Monoclinic CdZn4O5 from first principles

The starting structure is that of ZnO (F-43m), with 1/5 of the Zn replaced by Cd in one ordered arrangement.

VASP relaxed the cell in PBEsol, with PBE PAW potentials (O, Zn, Cd), a 520 eV cutoff, Gaussian smearing of 0.02 eV. A copy was also relaxed with the machine-learned potential MACE-MPA-0.

Computing times, on virtual CPUs of a shared server
Method | k-points | One run
PBEsol (VASP) | 8×8×8 | 2.9 min on 4 CPUs
MACE-MPA-0 | n/a | under 1 s on 1 CPU
One run is the wall time to compute the 10-atom cell from scratch, at fixed geometry with those k-points, plus any analysis of its bands, orbitals and charges, which differs between methods.

{"space_group": "Cm (No. 8)", "abc_angstrom": [10.926, 3.277, 8.087], "angles": [90, 119.49, 90], "sites": [["O", "2a", 0.1806, 0, 0.0183], ["O", "2a", 0.3937, 0, 0.8537], ["O", "2a", 0.5955, 0, 0.6412], ["O", "2a", 0.8083, 0, 0.4777], ["O", "2a", 0.02, 0, 0.2548], ["Zn", "2a", 0.9931, 0, 0.9939], ["Zn", "2a", 0.1928, 0, 0.7849], ["Zn", "2a", 0.4059, 0, 0.6167], ["Zn", "2a", 0.6074, 0, 0.4048], ["Cd", "2a", 0.8029, 0, 0.2041]]}

Zn has 4 O at 1.96 to 1.99 Å; Cd has 4 O at 2.18 to 2.20 Å.

Property | PBEsol | MACE-MPA-0
Band gap (eV) | 0.26 | n/a
Formation energy (eV/atom) | −1.378 | −1.471
Volume per atom (Å³) | 12.60 | 13.20
Bulk modulus (GPa) | n/a | 117

The PBEsol gap is so narrow that the bands may be crossed or inverted. Local-orbital vdW-DF in the program SIESTA disagrees on the band gap, giving 0.73 eV.

At 0 K, MACE-MPA-0 finds no imaginary vibration in a supercell of 80 atoms.